TiRuW2N4 (Amm2)

This crystal was derived from TiNbW2N4 (Amm2; itself made from NbN by substitution) by replacing Nb by Ru.

The DFT code relaxed the cell in r2SCAN, with the DFT code's soft PAW datasets, plane waves to 500 eV, Gaussian smearing of 0.1 eV. A copy was also relaxed with the hybrid HSE06, PBEsol and the machine-learned potential PET-OMAD-S.

Computing times, on virtual CPUs of a shared AMD EPYC server
Method | k-points | One run
r2SCAN | 13×8×8 | 1.8 min on 1 CPU
PBEsol | 13×8×8 | 69 s on 1 CPU
r2SCAN+SOC | 13×8×8 | 67 s on 2 CPUs
HSE06 | 11×7×7 | 56 s on 6 CPUs
PET-OMAD-S | n/a | under 1 s on 1 CPU
One run is the wall time to compute the 8-atom cell from scratch, at fixed geometry with those k-points, plus any analysis of its bands, orbitals and charges, which differs between methods.

HSE06 tends to make a metal's bands too wide and its moments too large, so a GGA is often nearer to measurement. The density of states is a broadened average over interpolated bands, and can be 20% or more from the value at the Fermi level itself.

The crystal is orthorhombic (Amm2). Its primitive cell in JSON:
{"lattice_angstrom": [[2.8502, 0.0, 0.0], [0.0, 2.8276, 5.0126], [0.0, -2.8276, 5.0126]], "species": ["N", "N", "N", "N", "Ti", "Ru", "W", "W"], "fractional": [[0.0, 0.3268, 0.8605], [0.5, 0.057, 0.607], [0.0, 0.8605, 0.3268], [0.5, 0.607, 0.057], [0.5, 0.6652, 0.6652], [0.0, 0.3901, 0.3901], [0.5, 0.1743, 0.1743], [0.0, 0.9191, 0.9191]]}

Property | r2SCAN | HSE06 | PBEsol | PET-OMAD-S
Formation energy (eV/atom) | −0.563 | −0.475 | −0.618 | −0.630
Volume per atom (Å³) | 10.10 | 9.99 | 9.89 | 9.98
Density of states at E_F (states/eV per atom) | 0.42 | 0.22 | 0.46 | n/a
Highest phonon at Γ (cm⁻¹) | n/a | n/a | 671 | 645

It has no band gap in r2SCAN. It has none in HSE06 either.

At 0 K, PBEsol finds it unstable, with imaginary vibration at the zone centre (down to 109i cm⁻¹).